Magnetic moments of LiAgNi2F6 (Cmcm)

The starting structure is that of AgCuF3 (P-1), with Cu replaced by Ni, and the Ag on one of its sites replaced by Li.

VASP relaxed the atoms and the lattice in PBE+U, with PBE PAW potentials (Li_sv, F, Ni_pv, Ag), a 520 eV cutoff, Gaussian smearing of 0.05 eV, U = 6.2 eV on Ni d and 4×4×3 k-points along the computed cell's own vectors. r2SCAN was run once at that geometry, with no U, from the same starting spins. The spins are collinear and spin–orbit coupling is left out, so no moment has an orbital part. An atom's moment is the part within a sphere round it, so the atoms' moments needn't add up to the cell's. In a test, such moments on V to Ni lay typically 0.2 to 0.4 μB from measured ordered moments. In a test, a search of spin orders like the one below ended with antiparallel spins for three in four known antiferromagnets, and with parallel ones for seven in eight ferromagnets.

Computing times, on virtual CPUs of a shared Intel Xeon server
Method | k-points | Work | Runs | Total CPU time
PBE+U (VASP) | 4×4×3 | 1 cell of 20 atoms, relaxed | 6 | 3 h
r2SCAN (VASP) | 4×4×3 | 1 cell of 20 atoms, fixed geometry | 1 | 2.3 h
A total includes any relaxation, mostly from another method's geometry, and further runs for band edges, spin states, other properties or references, whose cells and meshes can differ.

The PBE+U formation energy is against the pure elements, each relaxed by the same method but with no U on Ni. It includes the fitted corrections of Wang et al. (2021) that the Materials Project uses: −0.462 eV for each F and −2.541 eV for each Ni. In a test on known compounds, such values lay typically 0.05 eV per atom from measured enthalpies, and over 0.18 in one case of ten. It doesn't show whether the crystal is stable against other compounds.

Net spin moment of the 20-atom cell: PBE+U gives 0.00 μB, r2SCAN gives 0.00 μB
Formation energy: PBE+U gives −2.255 eV/atom
Volume: PBE+U gives 11.61 Å³ per atom

In PBE+U the state given has antiparallel spins that cancel, and a gap at the computed k-points. Its spins started with sizes of 3 μB on Ni. The crystal was first relaxed from a start with parallel spins, and two other patterns of signs were then tried at that geometry. The lower lay 23 meV per atom of Ni below the first state, so it was relaxed in its turn and is the one given. The first had parallel spins, with a net moment of 8.00 μB for this cell. An order that wasn't tried may lie lower. The relaxation kept the symmetry of the atoms and their starting spins. Any distortions of under 0.02 Å were then averaged out. The crystal started in the space group P-1 and ended in Cmcm. That change may belong to this one state at 0 K, and need not be seen in a sample.

The crystal is orthorhombic (Cmcm). Its 20-atom cell in JSON:
{"lattice_angstrom": [[5.4369, -0.0515, -0.0118], [0.0589, 5.4368, -0.0252], [0.0174, 0.0362, 7.8573]], "species": ["Li", "Li", "F", "F", "F", "F", "F", "F", "F", "F", "F", "F", "F", "F", "Ni", "Ni", "Ni", "Ni", "Ag", "Ag"], "fractional": [[0.4828, 0.4828, 0.75], [0.5172, 0.5172, 0.25], [0.6766, 0.6766, 0.9299], [0.3234, 0.3234, 0.0701], [0.8142, 0.1858, 0.0], [0.1858, 0.8142, 0.0], [0.6766, 0.6766, 0.5701], [0.3234, 0.3234, 0.4299], [0.8142, 0.1858, 0.5], [0.1858, 0.8142, 0.5], [0.1098, 0.4714, 0.75], [0.8902, 0.5286, 0.25], [0.4714, 0.1098, 0.75], [0.5286, 0.8902, 0.25], [0.0, 0.5, 0.0], [0.5, 0.0, 0.0], [0.0, 0.5, 0.5], [0.5, 0.0, 0.5], [0.9799, 0.9799, 0.75], [0.0201, 0.0201, 0.25]]}

Spin moments in μB, in the same order of atoms:
PBE+U: 0.00 0.00 0.00 0.00 0.00 0.00 0.00 0.00 0.00 0.00 0.00 0.00 0.00 0.00 1.83 −1.83 −1.83 1.83 0.00 0.00
r2SCAN: 0.00 0.00 0.00 0.00 0.00 0.00 0.00 0.00 0.00 0.00 0.00 0.00 0.00 0.00 1.74 −1.74 −1.74 1.74 0.00 0.00